Computed properties of Ti4PdCu (Cmmm)

Ti4PdCu was built from Zr4PdCu (P4/mmm) by replacing Zr by Ti, then relaxing it anew from a structure of space group Cmmm.

How was it computed?
r2SCAN: meta-GGA DFT (VASP), gave the structure
PBEsol: plane-wave DFT (GPAW), relaxed for itself
PET-OMat-S: machine-learned potential, relaxed for itself
vdW-DF2: plane-wave DFT (VASP), relaxed for itself

Computing times, on virtual CPUs of a shared Intel Xeon server
Method | k-points | One run
r2SCAN (VASP) | 9×9×8 | not given
r2SCAN (GPAW) | 9×9×8 | 4 min on 8 CPUs
PBEsol (GPAW) | 9×9×8 | 2 min on 6 CPUs
vdW-DF2 (VASP) | 9×9×8 | not given
revTPSS (VASP) | 9×9×8 | not given
PET-OMat-S | n/a | under 1 s on 1 CPU
PBEsol+DMFT (w2dynamics) | 10×8×10 | not given
One run is the wall time to compute the 6-atom cell from scratch, at fixed geometry with those k-points, plus any analysis of its bands, orbitals and charges, which differs between methods. DMFT's k-points and times are for primitive cells, which can have fewer atoms, and one run covers its bands and all the iterations of its loop.

vdW-DF2 is the second nonlocal van der Waals functional, made for molecules. The density of states is a broadened average over interpolated bands, and can be 20% or more from the value at the Fermi level itself.

Where are the atoms?
The crystal is orthorhombic (Cmmm). Its primitive cell in fractional coordinates:
a, b, c = 5.857, 5.857, 4.15 Å; α, β, γ = 90°, 90°, 138.57°
Cu 0.5 0.5 0.5
Ti 0.6628 0.3372 0
Ti 0.3372 0.6628 0
Ti 0.8356 0.1644 0.5
Ti 0.1644 0.8356 0.5
Pd 0 0 0

What does the calculation predict?
Method | Formation energy (eV/atom) | Volume per atom (Å³) | Bulk modulus (GPa) | Density of states at E_F (states/eV per atom)
r2SCAN | −0.286 | 15.70 | n/a | 0.60
PBEsol | −0.285 | 15.30 | n/a | 0.62
PET-OMat-S | −0.274 | 15.84 | 124 | n/a
vdW-DF2 | −0.279 | 16.79 | n/a | 0.62

It has no band gap in r2SCAN, and the states at the Fermi level are mainly Ti d. The force field EAM has no result, as it relaxes the crystal to another structure. Dynamical mean-field theory (PBEsol+DMFT in w2dynamics; U = 5.1 eV and J = 0.7 eV on Pd d; U = 3.7 eV and J = 0.57 eV on Ti d) describes the paramagnet at 600 K. Such results depend on U and J. The paramagnet is a Fermi liquid. It has a mass enhancement of 1.2 and no large unscreened d moment.

What is known of its stability?
At 0 K, PET-OMat-S finds no imaginary vibration in a supercell of 48 atoms.